Relaxed structures: Ga3Al3NAs5

In Ga3Al3NAs5, every As atom was replaced by P or Sb. Each began in the structure of Ga3Al3NAs5, and the atoms and the lattice relaxed within its symmetry.

Ga3Al3NP5 (Pmm2), held on the lattice of Ga3Al3NAs5, relaxed in PBE (VASP):
{"group": "Pmm2", "cell": {"a": 3.932, "b": 3.933, "c": 16.526}, "sites": [["Al", "1a", 0, 0, 0.3199], ["Al", "1d", 0.5, 0.5, 0.4954], ["Al", "1d", 0.5, 0.5, 0.8469], ["Ga", "1a", 0, 0, 0.021], ["Ga", "1a", 0, 0, 0.6711], ["Ga", "1d", 0.5, 0.5, 0.1458], ["N", "1b", 0, 0.5, 0.0834], ["P", "1b", 0, 0.5, 0.4077], ["P", "1b", 0, 0.5, 0.7594], ["P", "1c", 0.5, 0, 0.2331], ["P", "1c", 0.5, 0, 0.5828], ["P", "1c", 0.5, 0, 0.9336]]}
